Relaxed structures: La3Cu4Sn4

In La3Cu4Sn4, every Sn atom was replaced by Al, Si or Ge. Each began in the structure of La3Cu4Sn4, and the atoms and the lattice relaxed within its symmetry.

La3Cu4Sn4 (I-43m), unstable to distortion according to a learned potential, relaxed in PBEsol (VASP):
{"group": "I-43m", "cell": {"a": 7.924}, "sites": [["Cu", "8c", 0.1146, 0.1146, 0.8854], ["La", "6b", 0, 0, 0.5], ["Sn", "8c", 0.2008, 0.2008, 0.2008]]}

La3Cu4Al4 (I-43m), relaxed in r2SCAN (VASP):
{"group": "I-43m", "cell": {"a": 7.657}, "sites": [["Al", "8c", 0.1976, 0.1976, 0.1976], ["Cu", "8c", 0.1221, 0.1221, 0.8779], ["La", "6b", 0, 0, 0.5]]}

La3Cu4Si4 (I-43m), unstable to distortion according to a learned potential, relaxed in r2SCAN (VASP) (doubtful: this method may have relaxed the cell to another structure than the given one):
{"group": "I-43m", "cell": {"a": 7.547}, "sites": [["Cu", "8c", 0.1543, 0.1543, 0.8457], ["La", "6b", 0, 0, 0.5], ["Si", "8c", 0.1674, 0.1674, 0.1674]]}

La3Cu4Ge4 (I-43m), unstable to distortion according to a learned potential, relaxed in r2SCAN (VASP):
{"group": "I-43m", "cell": {"a": 7.629}, "sites": [["Cu", "8c", 0.1274, 0.1274, 0.8726], ["Ge", "8c", 0.1898, 0.1898, 0.1898], ["La", "6b", 0, 0, 0.5]]}

La3Cu4Al4 (I-43m), held on the lattice of La3Cu4Sn4, relaxed in PBEsol (VASP):
{"group": "I-43m", "cell": {"a": 7.924}, "sites": [["Al", "8c", 0.1969, 0.1969, 0.1969], ["Cu", "8c", 0.121, 0.121, 0.879], ["La", "6b", 0, 0, 0.5]]}

La3Cu4Al4 (I-43m), held on the lattice of La3Cu4Sn4, relaxed in r2SCAN (VASP):
{"group": "I-43m", "cell": {"a": 8.015}, "sites": [["Al", "8c", 0.1951, 0.1951, 0.1951], ["Cu", "8c", 0.1226, 0.1226, 0.8774], ["La", "6b", 0, 0, 0.5]]}
